Trigonal TaZr2Si3C6 from first principles

This crystal was built from TaTi2Si3C6 (P3m1; itself made from SiC by substitution) by replacing Ti by Zr.

We optimised the atoms and lattice with plane-wave PBEsol in Quantum ESPRESSO, keeping the symmetry. For comparison we relaxed it with the machine-learned potential PET-MAD-S 1.6.

Computing times, on virtual CPUs of a shared server
Method | k-points | One run
PBEsol (Quantum ESPRESSO) | 12×12×2 | 1.7 min on 8 CPUs
r2SCAN (VASP) | 12×12×2 | not given
PET-MAD-S 1.6 | n/a | under 1 s on 1 CPU
One run is the wall time to compute the 12-atom cell from scratch, at fixed geometry with those k-points, plus any analysis of its bands, orbitals and charges, which differs between methods.

The density of states is a broadened average over interpolated bands, and can be 20% or more from the value at the Fermi level itself. The formation energy's elemental references include diamond-cubic C. A review of the runs doubts the density of states, as the average over energy may be far from the value at the Fermi level itself, and can even change the other way.

Property | Method and value
Formation energy (eV/atom) | PBEsol gives −0.043, PET-MAD-S 1.6 gives −0.164
Volume per atom (Å³) | PBEsol gives 12.75, PET-MAD-S 1.6 gives 12.95
Bulk modulus (GPa) | PET-MAD-S 1.6 gives 182
Density of states within 0.4 eV of E_F (states/eV per atom) | PBEsol gives 0.19

It has no band gap in PBEsol, and the states at the Fermi level are mainly Zr d and Ta d.

At 0 K, PET-MAD-S 1.6 finds no imaginary vibration in a supercell of 48 atoms.

Trigonal, P3m1 (No. 156), with a = 3.261 Å, c = 16.618 Å
C 1a (0, 0, 0.9924), 1c (2/3, 1/3, 0.8431), 1b (1/3, 2/3, 0.6947), 1a (0, 0, 0.5046), 1c (2/3, 1/3, 0.3148), 1b (1/3, 2/3, 0.1415)
Si 1a (0, 0, 0.8774), 1c (2/3, 1/3, 0.7273), 1b (1/3, 2/3, 0.0272)
Zr 1b (1/3, 2/3, 0.5585), 1a (0, 0, 0.3739)
Ta 1c (2/3, 1/3, 0.1946)